Crystal record: ZrRu4Ga3 (P4/mmm)

ZrRu4Ga3 was modelled from ZrRu4Al3 (P4/mmm) by replacing Al by Ga.

How was it computed?
Our DFT code relaxed the cell in r2SCAN, with our DFT code's soft PAW datasets, plane waves to 500 eV, Gaussian smearing of 0.1 eV. A copy was also relaxed with the hybrid HSE06 (our DFT code).

Computing times, on virtual CPUs of a shared AMD EPYC server
Method | k-points | One run
r2SCAN (our DFT code) | 9×9×6 | 49 s on 1 CPU
TM (VASP) | 9×9×6 | not given
r2SCAN+rVV10 (our DFT code) | 9×9×6 | 94 s on 2 CPUs
HSE06 (our DFT code) | 7×7×5 | 42 s on 4 CPUs
PBEsol+DMFT (w2dynamics) | 10×10×8 | not given
One run is the wall time to compute the 8-atom cell from scratch, at fixed geometry with those k-points, plus any analysis of its bands, orbitals and charges, which differs between methods. DMFT's k-points and times are for primitive cells, which can have fewer atoms, and one run covers its bands and all the iterations of its loop.

The resistivity is only the part that phonons cause in a perfect, ordered crystal, by the Boltzmann equation with harmonic phonons and no thermal expansion. In tests, half of 74 compounds measured 1.1 to 2 times r2SCAN's value, or 1.2 to 2.1 times PBEsol's, in part from their defects. A quarter measured more, carbides often several times as much, and a few about a third less than was computed. The mean over directions is the inverse of the mean conductivity, and is near a polycrystal's value. HSE06 tends to make a metal's bands too wide and its moments too large, so a GGA is often nearer to measurement.

Where are the atoms?
The crystal is tetragonal (P4/mmm). Its primitive cell in JSON:
{"lattice_angstrom": [[4.3347, 0.0, 0.0], [0.0, 4.3347, 0.0], [0.0, 0.0, 6.1318]], "species": ["Ga", "Ga", "Ga", "Zr", "Ru", "Ru", "Ru", "Ru"], "fractional": [[0.0, 0.0, 0.5], [0.5, 0.5, 0.0], [0.5, 0.5, 0.5], [0.0, 0.0, 0.0], [0.0, 0.5, 0.2655], [0.0, 0.5, 0.7345], [0.5, 0.0, 0.2655], [0.5, 0.0, 0.7345]]}

What does the calculation predict?
Formation energy (eV/atom): r2SCAN gives −0.507, HSE06 gives −0.637
Volume per atom (Å³): r2SCAN gives 14.40, HSE06 gives 14.29
Resistivity from phonons at 300 K (mean over directions), in μΩ cm: r2SCAN gives 19.3
Bulk modulus (GPa): HSE06 gives 221

It has no band gap in r2SCAN, and the states at the Fermi level are mainly Ru d. It has none in HSE06 either. Dynamical mean-field theory (PBEsol+DMFT in w2dynamics; U = 4.7 eV and J = 0.62 eV on Ru d) describes the paramagnet at 600 K. Such results depend on U and J. The paramagnet is a Fermi liquid. It has a mass enhancement of 1.2 and no large unscreened d moment.

What is known of its stability?
At 0 K, r2SCAN finds no imaginary vibration in a supercell of 144 atoms.